Relaxed structures: Mg2CuAs2O8

Films of Mg2CuAs2O8 with (001) faces were cut to different thicknesses. Each has the bulk's composition, and bare surfaces. Indices refer to the conventional cell of the ordered crystal (P-1). The in-plane lattice was held at the bulk's, and all atoms relaxed.

The (001) surface of Mg2CuAs2O8 (P-1), 6.2 Å film, spin-polarized, relaxed in HSE06:
13
Lattice="5.363 -0.0116 0 -1.849 4.7279 0 0 0 17.716" pbc="T T F"
O 1.014 3.028 6.513
O 3.407 4.515 6.511
Mg -0.182 1.645 7.174
As 2.419 3.429 7.285
O 3.289 2.009 7.72
O 2.067 4.241 8.775
Cu 2.357 0.567 8.858
O 0.798 1.621 8.941
O -0.424 3.853 9.996
As 0.446 2.433 10.431
Mg 3.047 4.217 10.542
O 4.821 1.335 11.205
O 1.851 2.834 11.203

The (001) surface of Mg2CuAs2O8 (P-1), 6.2 Å film, spin-polarized, relaxed in PBEsol:
13
Lattice="5.3513 0 0 -1.8347 4.7197 0 0 0 17.716" pbc="T T F"
O 0.983 3.008 6.485
O 3.408 4.481 6.475
Mg -0.182 1.603 7.18
As 2.396 3.41 7.269
O 3.275 1.976 7.724
O 2.072 4.246 8.776
Cu 2.353 0.572 8.858
O 0.799 1.617 8.94
O -0.404 3.887 9.992
As 0.475 2.453 10.447
Mg 3.054 4.26 10.536
O -0.536 1.382 11.241
O 1.888 2.855 11.231

The (001) surface of Mg2CuAs2O8 (P-1), 6.2 Å film, spin-polarized, relaxed in r2SCAN:
13
Lattice="5.3336 -0.0003 0 -1.829 4.7182 0 0 0 17.716" pbc="T T F"
O 1.011 3.037 6.5
O 3.423 4.504 6.508
Mg -0.166 1.636 7.166
As 2.417 3.43 7.283
O 3.281 1.998 7.722
O 2.07 4.238 8.782
Cu 2.345 0.571 8.858
O 0.791 1.623 8.934
O -0.419 3.863 9.994
As 0.445 2.431 10.433
Mg 3.027 4.224 10.55
O 4.772 1.356 11.208
O 1.851 2.824 11.216

The (001) surface of Mg2CuAs2O8 (P-1), 12.4 Å film, spin-polarized, relaxed in HSE06:
26
Lattice="5.363 -0.0116 0 -1.849 4.7279 0 0 0 23.9122" pbc="T T F"
O 1.07 3.018 6.509
O 3.449 4.475 6.567
Mg -0.15 1.631 7.107
As 2.455 3.391 7.338
O 3.33 1.956 7.72
Cu 2.39 0.531 8.844
O 2.076 4.145 8.848
O 0.827 1.61 8.87
O -0.478 3.849 9.878
As 0.308 2.396 10.292
Mg 3.016 4.136 10.734
O 4.596 1.35 11.006
O 1.649 2.726 11.242
O 3.573 3.703 12.67
O 2.475 0.351 12.906
Mg 2.206 2.294 13.178
As -0.449 4.045 13.62
O 0.337 2.592 14.034
O 0.881 0.103 15.042
Cu 4.681 1.17 15.068
O 3.146 2.284 15.064
O 1.892 4.473 16.192
As 2.767 3.038 16.574
Mg 1.858 0.082 16.805
O 1.773 1.954 17.345
O -1.211 3.423 17.403

The (001) surface of Mg2CuAs2O8 (P-1), 12.4 Å film, spin-polarized, relaxed in PBEsol:
26
Lattice="5.3513 0 0 -1.8347 4.7197 0 0 0 23.9122" pbc="T T F"
O 1.029 2.994 6.48
O 3.437 4.434 6.542
Mg -0.169 1.589 7.107
As 2.416 3.367 7.33
O 3.301 1.916 7.731
Cu 2.365 0.528 8.847
O 0.808 1.598 8.861
O 2.058 4.14 8.861
O -0.492 3.868 9.868
As 0.3 2.4 10.301
Mg 2.994 4.154 10.734
O 4.55 1.381 11.031
O 1.657 2.722 11.253
O 3.567 3.713 12.659
O 2.509 0.334 12.881
Mg 2.23 2.281 13.178
As -0.426 4.035 13.611
O 0.365 2.567 14.044
O 0.9 0.118 15.051
Cu 4.695 1.187 15.065
O 3.166 2.295 15.051
O 1.924 4.518 16.182
As 2.809 3.068 16.582
Mg 1.877 0.126 16.805
O 1.788 2.001 17.37
O -1.155 3.44 17.433

The (001) surface of Mg2CuAs2O8 (P-1), 12.4 Å film, spin-polarized, relaxed in r2SCAN:
26
Lattice="5.3336 -0.0003 0 -1.829 4.7182 0 0 0 23.9122" pbc="T T F"
O 1.059 3.033 6.509
O 3.456 4.471 6.576
Mg -0.146 1.63 7.109
As 2.443 3.4 7.349
O 3.312 1.954 7.738
Cu 2.365 0.544 8.859
O 0.803 1.615 8.874
O 2.068 4.154 8.868
O -0.488 3.865 9.887
As 0.288 2.4 10.304
Mg 2.981 4.152 10.748
O 4.532 1.378 11.026
O 1.641 2.716 11.249
O 3.566 3.716 12.663
O 2.504 0.336 12.887
Mg 2.226 2.28 13.164
As -0.415 4.033 13.608
O 0.361 2.568 14.025
O 0.899 0.1 15.038
O 3.138 2.278 15.044
Cu 4.671 1.17 15.053
O 1.895 4.478 16.174
As 2.764 3.032 16.563
Mg 1.849 0.084 16.804
O 1.751 1.961 17.336
O -1.185 3.399 17.403

The (001) surface of Mg2CuAs2O8 (P-1), 18.6 Å film, spin-polarized, relaxed in HSE06:
39
Lattice="5.363 -0.0116 0 -1.849 4.7279 0 0 0 30.1083" pbc="T T F"
O 1.096 3.019 6.51
O 3.475 4.474 6.566
Mg -0.125 1.631 7.103
As 2.481 3.392 7.339
O 3.356 1.956 7.72
Cu 2.417 0.531 8.843
O 2.103 4.145 8.85
O 0.85 1.605 8.866
O -0.45 3.847 9.878
As 0.335 2.393 10.287
Mg 3.05 4.134 10.744
O 4.624 1.349 11.007
O 1.684 2.715 11.228
O 3.598 3.693 12.683
O 2.483 0.319 12.93
Mg 2.229 2.264 13.14
As -0.43 4.01 13.657
O 0.365 2.546 14.026
O 3.169 2.258 15.006
O 0.896 0.022 15.103
Cu 4.714 1.134 15.054
O 1.851 4.462 16.083
As 2.646 2.998 16.452
Mg 1.836 0.016 16.968
O 1.582 1.961 17.179
O 3.981 3.303 17.425
O 0.532 4.293 18.881
O 4.804 0.919 19.101
Mg -0.834 2.874 19.364
As 1.881 4.615 19.821
O 2.666 3.161 20.23
O 3.215 0.675 21.242
Cu 1.648 1.749 21.266
O 0.113 2.863 21.258
O 0.709 0.324 22.388
As -0.265 3.616 22.769
Mg 4.19 0.649 23.005
O 4.104 2.522 23.542
O 1.12 3.989 23.599

The (001) surface of Mg2CuAs2O8 (P-1), 18.6 Å film, spin-polarized, relaxed in PBEsol:
39
Lattice="5.3513 0 0 -1.8347 4.7197 0 0 0 30.1083" pbc="T T F"
O 1.053 2.995 6.481
O 3.461 4.432 6.544
Mg -0.147 1.588 7.102
As 2.439 3.366 7.334
O 3.324 1.915 7.734
Cu 2.387 0.526 8.848
O 0.825 1.591 8.857
O 2.081 4.139 8.865
O -0.47 3.865 9.872
As 0.318 2.393 10.295
Mg 3.021 4.148 10.747
O 4.571 1.377 11.033
O 1.686 2.704 11.237
O 3.577 3.699 12.676
O 2.502 0.294 12.91
Mg 2.236 2.244 13.138
As -0.425 3.995 13.654
O 0.376 2.513 14.04
O 3.167 2.257 14.99
O 0.894 0.03 15.119
Cu 4.706 1.143 15.054
O 1.851 4.493 16.069
As 2.651 3.012 16.454
Mg 1.826 0.042 16.97
O 1.559 1.993 17.198
O 4.001 3.308 17.433
O 0.541 4.302 18.872
O 4.842 0.91 19.075
Mg -0.795 2.858 19.361
As 1.908 4.613 19.813
O 2.696 3.141 20.237
O 0.145 2.868 21.243
O 3.236 0.696 21.252
Cu 1.674 1.761 21.26
O 0.737 0.371 22.375
As -0.213 3.64 22.774
Mg 4.209 0.698 23.006
O 4.116 2.575 23.564
O 1.174 4.011 23.627

The (001) surface of Mg2CuAs2O8 (P-1), 18.6 Å film, spin-polarized, relaxed in r2SCAN:
39
Lattice="5.3336 -0.0003 0 -1.829 4.7182 0 0 0 30.1083" pbc="T T F"
O 1.07 3.024 6.517
O 3.468 4.46 6.581
Mg -0.134 1.62 7.113
As 2.455 3.391 7.357
O 3.324 1.944 7.744
Cu 2.379 0.534 8.864
O 0.814 1.602 8.878
O 2.083 4.145 8.876
O -0.473 3.855 9.894
As 0.303 2.389 10.307
Mg 3.002 4.144 10.764
O 4.548 1.37 11.034
O 1.663 2.701 11.243
O 3.579 3.706 12.685
O 2.5 0.306 12.919
Mg 2.236 2.253 13.139
As -0.41 4.003 13.654
O 0.377 2.528 14.03
O 3.146 2.257 15
O 0.902 0.028 15.108
Cu 4.691 1.143 15.054
O 1.842 4.476 16.078
As 2.628 3.001 16.454
Mg 1.812 0.033 16.97
O 1.548 1.979 17.189
O 3.974 3.298 17.423
O 0.556 4.303 18.866
O 4.834 0.916 19.074
Mg -0.784 2.86 19.344
As 1.916 4.615 19.801
O 2.691 3.149 20.214
O 3.234 0.684 21.23
Cu 1.668 1.751 21.244
O 0.135 2.859 21.232
O 0.723 0.342 22.365
As -0.237 3.613 22.752
Mg 4.182 0.666 22.996
O 4.084 2.543 23.527
O 1.148 3.979 23.591
